Relaxed structures: CdZnO2

In CdZnO2, every Cd atom was replaced by Mg or Ge. Each began in the structure of CdZnO2, and the atoms and the lattice relaxed within its symmetry.

CdZnO2 (Pmn21), relaxed in PBE (GPAW):
{"group": "Pmn2_1", "cell": {"a": 3.429, "b": 6.142, "c": 5.442}, "sites": [["Cd", "2a", 0, 0.3997, 0.1975], ["O", "2a", 0, 0.0563, 0.3222], ["O", "2a", 0, 0.3905, 0.7871], ["Zn", "2a", 0, 0.0792, 0.6932]]}

MgZnO2 (Pmn21), held on the lattice of CdZnO2, relaxed in PBE (GPAW):
{"group": "Pmn2_1", "cell": {"a": 3.429, "b": 6.141, "c": 5.442}, "sites": [["Mg", "2a", 0, 0.4161, 0.1904], ["O", "2a", 0, 0.0859, 0.3089], ["O", "2a", 0, 0.4177, 0.8067], ["Zn", "2a", 0, 0.0865, 0.694]]}
